Relaxed structures: NbMoSi

One point defect at a time was put into NbMoSi: Si vacancy; Nb vacancy; Mo vacancy. The perfect cell has 24 atoms. Its lattice was held, and the atoms relaxed.

A neutral Si vacancy in NbMoSi (Pnma), 24-atom cell, relaxed in r2SCAN:
23
Lattice="0 -6.7716 0 6.8024 0 0 0 3.3858 8.0647" pbc="T T T"
Mo 4.324 -2.539 0.52
Mo 4.37 -5.925 0.621
Si 1.715 -2.539 1.146
Si 1.731 -5.925 1.152
Nb 6.521 -4.237 1.303
Nb 6.521 -0.842 1.303
Nb 3.15 -4.252 2.689
Nb 3.15 -0.827 2.689
Si 5.129 -2.539 2.905
Mo 0.898 -2.539 3.535
Mo 0.86 0.846 3.542
Mo 5.85 -4.335 4.476
Mo 5.85 -0.743 4.476
Si 1.673 -4.245 5.158
Si 1.673 -0.834 5.158
Nb 3.672 -2.539 5.376
Nb 3.741 0.846 5.391
Nb 0.279 -2.539 6.701
Nb 0.263 0.846 6.751
Si 5.076 -0.877 6.934
Si 5.076 2.57 6.934
Mo 2.485 -0.857 7.56
Mo 2.485 2.55 7.56

A neutral Si vacancy in NbMoSi (Pnma), 24-atom cell, relaxed in PBEsol:
23
Lattice="0 -6.6983 0 6.7923 0 0 0 3.3491 8.0285" pbc="T T T"
Mo 4.313 -2.512 0.523
Mo 4.362 -5.861 0.632
Si 1.728 -5.861 1.147
Si 1.715 -2.512 1.145
Nb 6.506 -4.192 1.296
Nb 6.506 -0.831 1.296
Nb 3.152 -4.212 2.686
Nb 3.152 -0.812 2.686
Si 5.121 -2.512 2.891
Mo 0.886 -2.512 3.514
Mo 0.856 0.837 3.518
Mo 5.842 -4.295 4.455
Mo 5.842 -0.729 4.455
Si 1.672 -4.2 5.137
Si 1.672 -0.823 5.137
Nb 3.67 -2.512 5.335
Nb 3.735 0.837 5.362
Nb 0.279 -2.512 6.673
Nb 0.255 0.837 6.728
Si 5.068 -0.872 6.901
Si 5.068 2.546 6.901
Mo 2.488 -0.849 7.521
Mo 2.488 2.524 7.521

A neutral Nb vacancy in NbMoSi (Pnma), 24-atom cell, relaxed in r2SCAN:
23
Lattice="0 -6.7716 0 6.8024 0 0 0 3.3858 8.0647" pbc="T T T"
Mo 4.349 -5.925 0.493
Mo 4.312 -2.539 0.529
Si 1.717 -5.925 1.105
Si 1.702 -2.539 1.158
Nb 6.496 -4.239 1.32
Nb 6.496 -0.839 1.32
Nb 3.122 -4.248 2.691
Nb 3.122 -0.831 2.691
Si 5.109 -2.539 2.925
Si 5.125 0.846 2.939
Mo 0.914 0.846 3.5
Mo 0.927 -2.539 3.591
Mo 5.926 -4.206 4.548
Mo 5.926 -0.873 4.548
Si 1.776 -4.339 5.179
Si 1.776 -0.739 5.179
Nb 3.681 -2.539 5.367
Nb 0.249 -2.539 6.723
Nb 0.276 0.846 6.747
Si 5.007 -0.775 6.866
Si 5.007 2.468 6.866
Mo 2.473 -0.84 7.579
Mo 2.473 2.533 7.579

A neutral Nb vacancy in NbMoSi (Pnma), 24-atom cell, relaxed in PBEsol:
23
Lattice="0 -6.6983 0 6.7923 0 0 0 3.3491 8.0285" pbc="T T T"
Mo 4.339 -5.861 0.491
Mo 4.298 -2.512 0.539
Si 1.714 -5.861 1.102
Si 1.695 -2.512 1.157
Nb 6.484 -4.193 1.307
Nb 6.484 -0.83 1.307
Nb 3.119 -4.2 2.686
Nb 3.119 -0.824 2.686
Si 5.106 -2.512 2.914
Si 5.116 0.837 2.921
Mo 0.905 0.837 3.475
Mo 0.926 -2.512 3.573
Mo 5.924 -4.166 4.533
Mo 5.924 -0.858 4.533
Si 1.785 -4.304 5.156
Si 1.785 -0.72 5.156
Nb 3.676 -2.512 5.336
Nb 0.244 -2.512 6.693
Nb 0.273 0.837 6.724
Si 4.992 -0.757 6.828
Si 4.992 2.431 6.828
Mo 2.474 -0.829 7.541
Mo 2.474 2.504 7.541

A neutral Mo vacancy in NbMoSi (Pnma), 24-atom cell, relaxed in r2SCAN:
23
Lattice="0 -6.7716 0 6.8024 0 0 0 3.3858 8.0647" pbc="T T T"
Mo 4.317 -2.539 0.462
Si 1.763 -5.925 1.089
Si 1.702 -2.539 1.089
Nb 6.548 -4.234 1.347
Nb 6.548 -0.844 1.347
Nb 3.094 -4.221 2.697
Nb 3.094 -0.858 2.697
Si 5.091 0.846 2.782
Si 5.119 -2.539 2.88
Mo 0.924 -2.539 3.512
Mo 0.92 0.846 3.505
Mo 5.866 -4.266 4.55
Mo 5.866 -0.813 4.55
Si 1.681 -4.272 5.178
Si 1.681 -0.807 5.178
Nb 3.654 -2.539 5.331
Nb 3.79 0.846 5.4
Nb 0.335 -2.539 6.689
Nb 0.208 0.846 6.74
Si 5.044 -1.039 7.061
Si 5.044 2.732 7.061
Mo 2.51 -0.852 7.559
Mo 2.51 2.545 7.559

A neutral Mo vacancy in NbMoSi (Pnma), 24-atom cell, relaxed in PBEsol:
23
Lattice="0 -6.6983 0 6.7923 0 0 0 3.3491 8.0285" pbc="T T T"
Mo 4.308 -2.512 0.46
Si 1.766 -5.861 1.093
Si 1.702 -2.512 1.085
Nb 6.54 -4.188 1.337
Nb 6.54 -0.836 1.337
Nb 3.092 -4.173 2.691
Nb 3.092 -0.851 2.691
Si 5.079 0.837 2.759
Si 5.113 -2.512 2.862
Mo 0.916 -2.512 3.496
Mo 0.904 0.837 3.481
Mo 5.859 -4.218 4.536
Mo 5.859 -0.805 4.536
Si 1.68 -4.237 5.156
Si 1.68 -0.787 5.156
Nb 3.645 -2.512 5.291
Nb 3.794 0.837 5.373
Nb 0.345 -2.512 6.656
Nb 0.188 0.837 6.719
Si 5.034 -1.049 7.037
Si 5.034 2.723 7.037
Mo 2.512 -0.846 7.52
Mo 2.512 2.521 7.52
